Relaxed structures: Ti2Rh4SiGe

Biaxial strain was applied to Ti2Rh4SiGe in the (001) plane. Positive strain is tensile. Indices refer to the conventional cell of the ordered crystal (Cmmm). On the tetragonal axes of the simpler crystal in which Ge and Si aren't told apart, (001) is of the type {110}. The atoms and the rest of the lattice relaxed, so that the only stress is the imposed one.

Ti2Rh4SiGe (Cmmm), relaxed in PBEsol (our DFT code):
{"group": "Cmmm", "cell": {"a": 5.546, "b": 7.091, "c": 5.55}, "sites": [["Ge", "2b", 0, 0.5, 0], ["Rh", "8m", 0.25, 0.25, 0.2531], ["Si", "2d", 0, 0, 0.5], ["Ti", "2a", 0, 0, 0], ["Ti", "2c", 0, 0.5, 0.5]]}

Ti2Rh4SiGe (Cmmm), -0.75% biaxial strain in the (001) plane, relaxed in PBEsol (our DFT code):
{"group": "Cmmm", "cell": {"a": 5.504, "b": 7.038, "c": 5.576}, "sites": [["Ge", "2b", 0, 0.5, 0], ["Rh", "8m", 0.25, 0.25, 0.2534], ["Si", "2d", 0, 0, 0.5], ["Ti", "2a", 0, 0, 0], ["Ti", "2c", 0, 0.5, 0.5]]}

Ti2Rh4SiGe (Cmmm), -0.75% biaxial strain in the (001) plane, relaxed in r2SCAN (our DFT code):
{"group": "Cmmm", "cell": {"a": 5.538, "b": 7.051, "c": 5.609}, "sites": [["Ge", "2b", 0, 0.5, 0], ["Rh", "8m", 0.25, 0.25, 0.2535], ["Si", "2d", 0, 0, 0.5], ["Ti", "2a", 0, 0, 0], ["Ti", "2c", 0, 0.5, 0.5]]}

Ti2Rh4SiGe (Cmmm), -0.75% biaxial strain in the (001) plane, relaxed in OFR2 (VASP):
{"group": "Cmmm", "cell": {"a": 5.513, "b": 7.056, "c": 5.585}, "sites": [["Ge", "2b", 0, 0.5, 0], ["Rh", "8m", 0.25, 0.25, 0.2535], ["Si", "2d", 0, 0, 0.5], ["Ti", "2a", 0, 0, 0], ["Ti", "2c", 0, 0.5, 0.5]]}

Ti2Rh4SiGe (Cmmm), -0.75% biaxial strain in the (001) plane, relaxed in HSE06 (our DFT code):
{"group": "Cmmm", "cell": {"a": 5.533, "b": 6.987, "c": 5.6}, "sites": [["Ge", "2b", 0, 0.5, 0], ["Rh", "8m", 0.25, 0.25, 0.2532], ["Si", "2d", 0, 0, 0.5], ["Ti", "2a", 0, 0, 0], ["Ti", "2c", 0, 0.5, 0.5]]}

Ti2Rh4SiGe (Cmmm), -0.75% biaxial strain in the (001) plane, relaxed in HISS (our DFT code):
{"group": "Cmmm", "cell": {"a": 5.524, "b": 6.931, "c": 5.59}, "sites": [["Ge", "2b", 0, 0.5, 0], ["Rh", "8m", 0.25, 0.25, 0.2531], ["Si", "2d", 0, 0, 0.5], ["Ti", "2a", 0, 0, 0], ["Ti", "2c", 0, 0.5, 0.5]]}

Ti2Rh4SiGe (Cmmm), +0.75% biaxial strain in the (001) plane, relaxed in PBEsol (our DFT code):
{"group": "Cmmm", "cell": {"a": 5.587, "b": 7.144, "c": 5.527}, "sites": [["Ge", "2b", 0, 0.5, 0], ["Rh", "8m", 0.25, 0.25, 0.2529], ["Si", "2d", 0, 0, 0.5], ["Ti", "2a", 0, 0, 0], ["Ti", "2c", 0, 0.5, 0.5]]}

Ti2Rh4SiGe (Cmmm), +0.75% biaxial strain in the (001) plane, relaxed in r2SCAN (our DFT code):
{"group": "Cmmm", "cell": {"a": 5.622, "b": 7.157, "c": 5.562}, "sites": [["Ge", "2b", 0, 0.5, 0], ["Rh", "8m", 0.25, 0.25, 0.2531], ["Si", "2d", 0, 0, 0.5], ["Ti", "2a", 0, 0, 0], ["Ti", "2c", 0, 0.5, 0.5]]}

Ti2Rh4SiGe (Cmmm), +0.75% biaxial strain in the (001) plane, relaxed in OFR2 (VASP):
{"group": "Cmmm", "cell": {"a": 5.597, "b": 7.162, "c": 5.536}, "sites": [["Ge", "2b", 0, 0.5, 0], ["Rh", "8m", 0.25, 0.25, 0.253], ["Si", "2d", 0, 0, 0.5], ["Ti", "2a", 0, 0, 0], ["Ti", "2c", 0, 0.5, 0.5]]}

Ti2Rh4SiGe (Cmmm), +0.75% biaxial strain in the (001) plane, relaxed in HSE06 (our DFT code):
{"group": "Cmmm", "cell": {"a": 5.617, "b": 7.093, "c": 5.556}, "sites": [["Ge", "2b", 0, 0.5, 0], ["Rh", "8m", 0.25, 0.25, 0.2528], ["Si", "2d", 0, 0, 0.5], ["Ti", "2a", 0, 0, 0], ["Ti", "2c", 0, 0.5, 0.5]]}

Ti2Rh4SiGe (Cmmm), +0.75% biaxial strain in the (001) plane, relaxed in HISS (our DFT code):
{"group": "Cmmm", "cell": {"a": 5.608, "b": 7.036, "c": 5.547}, "sites": [["Ge", "2b", 0, 0.5, 0], ["Rh", "8m", 0.25, 0.25, 0.2528], ["Si", "2d", 0, 0, 0.5], ["Ti", "2a", 0, 0, 0], ["Ti", "2c", 0, 0.5, 0.5]]}

Ti2Rh4SiGe (Cmmm), +1.5% biaxial strain in the (001) plane, relaxed in PBEsol (our DFT code):
{"group": "Cmmm", "cell": {"a": 5.629, "b": 7.197, "c": 5.504}, "sites": [["Ge", "2b", 0, 0.5, 0], ["Rh", "8m", 0.25, 0.25, 0.2527], ["Si", "2d", 0, 0, 0.5], ["Ti", "2a", 0, 0, 0], ["Ti", "2c", 0, 0.5, 0.5]]}

Ti2Rh4SiGe (Cmmm), +1.5% biaxial strain in the (001) plane, relaxed in r2SCAN (our DFT code):
{"group": "Cmmm", "cell": {"a": 5.663, "b": 7.211, "c": 5.54}, "sites": [["Ge", "2b", 0, 0.5, 0], ["Rh", "8m", 0.25, 0.25, 0.2529], ["Si", "2d", 0, 0, 0.5], ["Ti", "2a", 0, 0, 0], ["Ti", "2c", 0, 0.5, 0.5]]}

Ti2Rh4SiGe (Cmmm), +1.5% biaxial strain in the (001) plane, relaxed in OFR2 (VASP):
{"group": "Cmmm", "cell": {"a": 5.638, "b": 7.216, "c": 5.514}, "sites": [["Ge", "2b", 0, 0.5, 0], ["Rh", "8m", 0.25, 0.25, 0.2528], ["Si", "2d", 0, 0, 0.5], ["Ti", "2a", 0, 0, 0], ["Ti", "2c", 0, 0.5, 0.5]]}

Ti2Rh4SiGe (Cmmm), +1.5% biaxial strain in the (001) plane, relaxed in HSE06 (our DFT code):
{"group": "Cmmm", "cell": {"a": 5.659, "b": 7.145, "c": 5.537}, "sites": [["Ge", "2b", 0, 0.5, 0], ["Rh", "8m", 0.25, 0.25, 0.2527], ["Si", "2d", 0, 0, 0.5], ["Ti", "2a", 0, 0, 0], ["Ti", "2c", 0, 0.5, 0.5]]}

Ti2Rh4SiGe (Cmmm), +1.5% biaxial strain in the (001) plane, relaxed in HISS (our DFT code):
{"group": "Cmmm", "cell": {"a": 5.649, "b": 7.088, "c": 5.528}, "sites": [["Ge", "2b", 0, 0.5, 0], ["Rh", "8m", 0.25, 0.25, 0.2526], ["Si", "2d", 0, 0, 0.5], ["Ti", "2a", 0, 0, 0], ["Ti", "2c", 0, 0.5, 0.5]]}

Ti2Rh4SiGe (Cmmm), +1.5% biaxial strain in the (001) plane, other dimensions held, relaxed in PBEsol (our DFT code):
{"group": "Cmmm", "cell": {"a": 5.629, "b": 7.197, "c": 5.55}, "sites": [["Ge", "2b", 0, 0.5, 0], ["Rh", "8m", 0.25, 0.25, 0.2529], ["Si", "2d", 0, 0, 0.5], ["Ti", "2a", 0, 0, 0], ["Ti", "2c", 0, 0.5, 0.5]]}

Ti2Rh4SiGe (Cmmm), +1.5% biaxial strain in the (001) plane, other dimensions held, relaxed in r2SCAN (our DFT code):
{"group": "Cmmm", "cell": {"a": 5.663, "b": 7.211, "c": 5.584}, "sites": [["Ge", "2b", 0, 0.5, 0], ["Rh", "8m", 0.25, 0.25, 0.2531], ["Si", "2d", 0, 0, 0.5], ["Ti", "2a", 0, 0, 0], ["Ti", "2c", 0, 0.5, 0.5]]}

Ti2Rh4SiGe (Cmmm), +1.5% biaxial strain in the (001) plane, other dimensions held, relaxed in OFR2 (VASP):
{"group": "Cmmm", "cell": {"a": 5.638, "b": 7.216, "c": 5.559}, "sites": [["Ge", "2b", 0, 0.5, 0], ["Rh", "8m", 0.25, 0.25, 0.253], ["Si", "2d", 0, 0, 0.5], ["Ti", "2a", 0, 0, 0], ["Ti", "2c", 0, 0.5, 0.5]]}

Ti2Rh4SiGe (Cmmm), +1.5% biaxial strain in the (001) plane, other dimensions held, relaxed in HSE06 (our DFT code):
{"group": "Cmmm", "cell": {"a": 5.659, "b": 7.145, "c": 5.577}, "sites": [["Ge", "2b", 0, 0.5, 0], ["Rh", "8m", 0.25, 0.25, 0.2528], ["Si", "2d", 0, 0, 0.5], ["Ti", "2a", 0, 0, 0], ["Ti", "2c", 0, 0.5, 0.5]]}

Ti2Rh4SiGe (Cmmm), +1.5% biaxial strain in the (001) plane, other dimensions held, relaxed in HISS (our DFT code):
{"group": "Cmmm", "cell": {"a": 5.649, "b": 7.088, "c": 5.568}, "sites": [["Ge", "2b", 0, 0.5, 0], ["Rh", "8m", 0.25, 0.25, 0.2527], ["Si", "2d", 0, 0, 0.5], ["Ti", "2a", 0, 0, 0], ["Ti", "2c", 0, 0.5, 0.5]]}
